Relaxed structures: FeO

In FeO, every Fe atom was replaced by Ca or Co. Each began in the structure of FeO, and the atoms and the lattice relaxed within its symmetry.

FeO (Fm-3m), spin-polarized, unstable to distortion according to a learned potential, relaxed in r2SCAN (GPAW):
{"group": "Fm-3m", "cell": {"a": 4.276}, "sites": [["Fe", "4a", 0, 0, 0], ["O", "4b", 0, 0, 0.5]]}

CoO (Fm-3m), spin-polarized, not the ground state, relaxed in r2SCAN (GPAW):
{"group": "Fm-3m", "cell": {"a": 4.218}, "sites": [["Co", "4a", 0, 0, 0], ["O", "4b", 0, 0, 0.5]]}

CoO (Fm-3m), held on the lattice of FeO, spin-polarized, relaxed in r2SCAN (GPAW):
{"group": "Fm-3m", "cell": {"a": 4.276}, "sites": [["Co", "4a", 0, 0, 0], ["O", "4b", 0, 0, 0.5]]}
